Relaxed structures: Rh7Sn3

Hydrostatic pressure was applied to Rh7Sn3. The atoms and the lattice relaxed at each pressure.

Rh7Sn3 (C2/m), relaxed in optB86b-vdW (VASP):
{"group": "C2/m", "cell": {"a": 14.273, "b": 4.047, "c": 5.581, "beta": 105.58}, "sites": [["Rh", "2a", 0, 0, 0], ["Rh", "4i", 0.0958, 0.5, 0.3188], ["Rh", "4i", 0.1061, 0.5, 0.8192], ["Rh", "4i", 0.2033, 0, 0.6187], ["Sn", "2c", 0, 0, 0.5], ["Sn", "4i", 0.1915, 0, 0.1296]]}

Rh7Sn3 (C2/m), at 3 GPa, relaxed in r2SCAN (VASP):
{"group": "C2/m", "cell": {"a": 14.204, "b": 4.029, "c": 5.55, "beta": 105.56}, "sites": [["Rh", "2a", 0, 0, 0], ["Rh", "4i", 0.096, 0.5, 0.3179], ["Rh", "4i", 0.1059, 0.5, 0.8179], ["Rh", "4i", 0.2034, 0, 0.6184], ["Sn", "2c", 0, 0, 0.5], ["Sn", "4i", 0.1918, 0, 0.1281]]}

Rh7Sn3 (C2/m), at 3 GPa, relaxed in PBEsol (GPAW):
{"group": "C2/m", "cell": {"a": 14.146, "b": 4.009, "c": 5.53, "beta": 105.38}, "sites": [["Rh", "2a", 0, 0, 0], ["Rh", "4i", 0.0961, 0.5, 0.3179], ["Rh", "4i", 0.1057, 0.5, 0.8177], ["Rh", "4i", 0.2032, 0, 0.6174], ["Sn", "2c", 0, 0, 0.5], ["Sn", "4i", 0.1919, 0, 0.1272]]}

Rh7Sn3 (C2/m), at 6 GPa, relaxed in r2SCAN (VASP):
{"group": "C2/m", "cell": {"a": 14.142, "b": 4.012, "c": 5.525, "beta": 105.52}, "sites": [["Rh", "2a", 0, 0, 0], ["Rh", "4i", 0.0961, 0.5, 0.3175], ["Rh", "4i", 0.1057, 0.5, 0.8175], ["Rh", "4i", 0.2033, 0, 0.6181], ["Sn", "2c", 0, 0, 0.5], ["Sn", "4i", 0.192, 0, 0.1272]]}

Rh7Sn3 (C2/m), at 6 GPa, relaxed in PBEsol (GPAW):
{"group": "C2/m", "cell": {"a": 14.086, "b": 3.992, "c": 5.505, "beta": 105.34}, "sites": [["Rh", "2a", 0, 0, 0], ["Rh", "4i", 0.0963, 0.5, 0.3175], ["Rh", "4i", 0.1055, 0.5, 0.8173], ["Rh", "4i", 0.2032, 0, 0.6172], ["Sn", "2c", 0, 0, 0.5], ["Sn", "4i", 0.1921, 0, 0.1264]]}

Rh7Sn3 (C2/m), at 9 GPa, relaxed in r2SCAN (VASP):
{"group": "C2/m", "cell": {"a": 14.085, "b": 3.996, "c": 5.501, "beta": 105.49}, "sites": [["Rh", "2a", 0, 0, 0], ["Rh", "4i", 0.0962, 0.5, 0.3172], ["Rh", "4i", 0.1056, 0.5, 0.8171], ["Rh", "4i", 0.2032, 0, 0.6178], ["Sn", "2c", 0, 0, 0.5], ["Sn", "4i", 0.1921, 0, 0.1264]]}

Rh7Sn3 (C2/m), at 9 GPa, relaxed in PBEsol (GPAW):
{"group": "C2/m", "cell": {"a": 14.03, "b": 3.977, "c": 5.482, "beta": 105.31}, "sites": [["Rh", "2a", 0, 0, 0], ["Rh", "4i", 0.0964, 0.5, 0.3172], ["Rh", "4i", 0.1054, 0.5, 0.8169], ["Rh", "4i", 0.2031, 0, 0.6169], ["Sn", "2c", 0, 0, 0.5], ["Sn", "4i", 0.1922, 0, 0.1257]]}

Rh7Sn3 (C2/m), at 9 GPa, relaxed in optB86b-vdW (VASP):
{"group": "C2/m", "cell": {"a": 14.084, "b": 3.995, "c": 5.503, "beta": 105.47}, "sites": [["Rh", "2a", 0, 0, 0], ["Rh", "4i", 0.0961, 0.5, 0.3178], ["Rh", "4i", 0.1057, 0.5, 0.8179], ["Rh", "4i", 0.2032, 0, 0.6179], ["Sn", "2c", 0, 0, 0.5], ["Sn", "4i", 0.192, 0, 0.1271]]}
